Relaxed structures: PbSnCO

In PbSnCO, every Sn atom was replaced by Si, V, Ge or Zr. Each began in the structure of PbSnCO, and the atoms and the lattice relaxed within its symmetry.

PbVCO (P3m1), held on the lattice of PbSnCO, relaxed in rev-vdW-DF2 (VASP):
{"group": "P3m1", "cell": {"a": 3.662, "c": 6.621}, "sites": [["C", "1a", 0, 0, 0.9392], ["O", "1c", "2/3", "1/3", 0.2481], ["Pb", "1a", 0, 0, 0.5624], ["V", "1c", "2/3", "1/3", 0.0003]]}
